Cubic Cr4Fe2C from first principles

The starting structure is that of Mo4Fe2C (Fd-3m), with Mo replaced by Cr.

VASP relaxed the atoms and the lattice in PBE, with PBE PAW potentials (C, Cr_pv, Fe_pv), a 520 eV cutoff, Gaussian smearing of 0.1 eV and 4×4×4 k-points along the computed cell's own vectors. The spins are collinear and spin–orbit coupling is left out, so no moment has an orbital part. An atom's moment is the part within a sphere round it, so the atoms' moments needn't add up to the cell's. In a test, such moments on V to Ni lay typically 0.2 to 0.4 μB from measured ordered moments.

Computing times, on virtual CPUs of a shared Intel Xeon server
Method | k-points | Work | Runs | Total CPU time
PBE (VASP) | 4×4×4 | 1 cell of 28 atoms, relaxed | 5 | 8.2 h
A total includes any relaxation, mostly from another method's geometry, and further runs for band edges, spin states, other properties or references, whose cells and meshes can differ.

The PBE formation energy is against the pure elements, each relaxed by the same method, and has no fitted corrections. In a test on known compounds, such values lay typically 0.05 eV per atom from measured enthalpies, and over 0.18 in one case of ten.

Property | Method and value
Net spin moment of the 28-atom cell | PBE gives 8.85 μB
Formation energy | PBE gives 0.042 eV/atom
Volume | PBE gives 10.59 Å³ per atom

In PBE the state given has antiparallel spins that don't cancel, and no gap or one of under 0.1 eV. Its spins started with sizes of 3 μB on Cr and 3 μB on Fe. The crystal was first relaxed from a start with parallel spins, and two other patterns of signs were then tried at that geometry. Both ended with much the same moments as the first. An order that wasn't tried may lie lower. The relaxation kept the symmetry of the atoms and their starting spins. Any distortions of under 0.02 Å were then averaged out.

As the formation energy is positive, the crystal is unstable against its elements in this method.

The crystal is cubic, Fd-3m (No. 227, origin choice 1), with a = 10.586 Å. These and the sites are of the conventional cell, and the computed one has 28 atoms.

Element | Site | Position | Spin moment in PBE (μB)
C | 16c | 0.1250, 0.1250, 0.1250 | 0.01
Cr | 16d | 0.1250, 0.1250, 0.6250 | −0.35
Cr | 48f | 0, 0, 0.1881 | −0.09
Fe | 32e | 0.0846, 0.0846, 0.4154 | 1.41